Computed properties of K3Cu3Sb2 (R-3m)

This crystal was modelled from K3Cu3P2 (R-3m) by replacing P by Sb.

Structure relaxed by PBEsol in the program VASP. Also run on that structure: the hybrid B3LYP (VASP). Relaxed separately: the machine-learned potential PET-OMAD-S.

Computing times, on virtual CPUs of a shared Intel Xeon server
Method | k-points | One run
PBEsol (VASP) | 6×6×6 | 3.1 min on 1 CPU
B3LYP (VASP) | 3×3×3 | 9.2 min on 2 CPUs
PET-OMAD-S | n/a | under 1 s on 1 CPU
One run is the wall time to compute the 8-atom cell from scratch, at fixed geometry with those k-points, plus any analysis of its bands, orbitals and charges, which differs between methods.

The B3LYP k-mesh misses a band edge, which was reached by a step of 0.22 eV along the PBEsol bands. Spin-orbit coupling is left out of the properties listed below, though the crystal holds Sb.

The crystal is trigonal (R-3m). Its primitive cell in JSON:
{"lattice_angstrom": [[5.9049, 0.0, 0.0], [-2.9525, -5.1138, 0.0], [0.0, 3.4092, -7.1927]], "species": ["Sb", "Sb", "K", "K", "K", "Cu", "Cu", "Cu"], "fractional": [[0.7522, 0.5043, 0.2565], [0.2478, 0.4957, 0.7435], [0.0843, 0.1686, 0.2529], [0.5, 0.0, 0.5], [0.9157, 0.8314, 0.7471], [0.0, 0.5, 0.0], [0.5, 0.0, 0.0], [0.5, 0.5, 0.0]]}

At 0 K, PBEsol finds a vibration that is very soft or unstable.

Band gap (eV): PBEsol gives 1.16, B3LYP gives 2.36
Formation energy (eV/atom): PBEsol gives −0.179, PET-OMAD-S gives −0.176
Volume per atom (Å³): PBEsol gives 27.15, PET-OMAD-S gives 27.01
Bulk modulus (GPa): PBEsol gives 23, PET-OMAD-S gives 22
Shear modulus (GPa): PBEsol gives 11, PET-OMAD-S gives 10

In PBEsol the gap is nearly direct; the valence edge is mainly Sb p and Cu d.